Relaxed structures: Mg6ZnO7

The amount of N in Mg6ZnO7 was varied, by putting it in place of one O atom (site 2 of 4) in cells of 42 and 14 atoms. In each cell the atoms and the lattice relaxed.

N substituting for O (site 2 of 4) in Mg6ZnO7 (R-3m), 4.76% N, spin-polarized, relaxed in PBEsol (VASP):
{"group": "C2/m", "cell": {"a": 5.174, "b": 8.959, "c": 17.224, "beta": 95.77}, "sites": [["Mg", "4i", 0.0713, 0.5, 0.7152], ["Mg", "4i", 0.1418, 0, 0.4264], ["Mg", "4i", 0.2144, 0.5, 0.1427], ["Mg", "8j", 0.0714, 0.1667, 0.7157], ["Mg", "8j", 0.1432, 0.333, 0.4263], ["Mg", "8j", 0.2146, 0.1666, 0.1427], ["N", "2d", 0, 0.5, 0.5], ["O", "4h", 0, 0.1671, 0.5], ["O", "4i", 0.0719, 0, 0.2136], ["O", "4i", 0.142, 0.5, 0.9265], ["O", "4i", 0.2118, 0, 0.6448], ["O", "8j", 0.0714, 0.3335, 0.2136], ["O", "8j", 0.142, 0.1667, 0.9265], ["O", "8j", 0.2156, 0.3321, 0.6448], ["Zn", "2a", 0, 0, 0], ["Zn", "4g", 0, 0.3333, 0]]}

N substituting for O (site 2 of 4) in Mg6ZnO7 (R-3m), 14.3% N, spin-polarized, relaxed in PBEsol (VASP):
14
Lattice="0 1.4911 -2.5827 0 -2.9823 0 -17.3704 0 1.7218" pbc="T T T"
Mg -4.879 0 -1.722
O -1.261 0 -1.722
O -13.707 -1.491 -0.861
Mg -10.057 -1.491 -0.861
O -6.091 -1.491 -0.861
Mg -2.448 -1.491 -0.861
Mg -14.922 0 0
O -11.279 0 0
Mg -7.313 0 0
O -3.663 0 0
Zn 0 0 0
O -16.109 -1.491 0.861
Mg -12.492 -1.491 0.861
N -8.685 -1.491 0.861
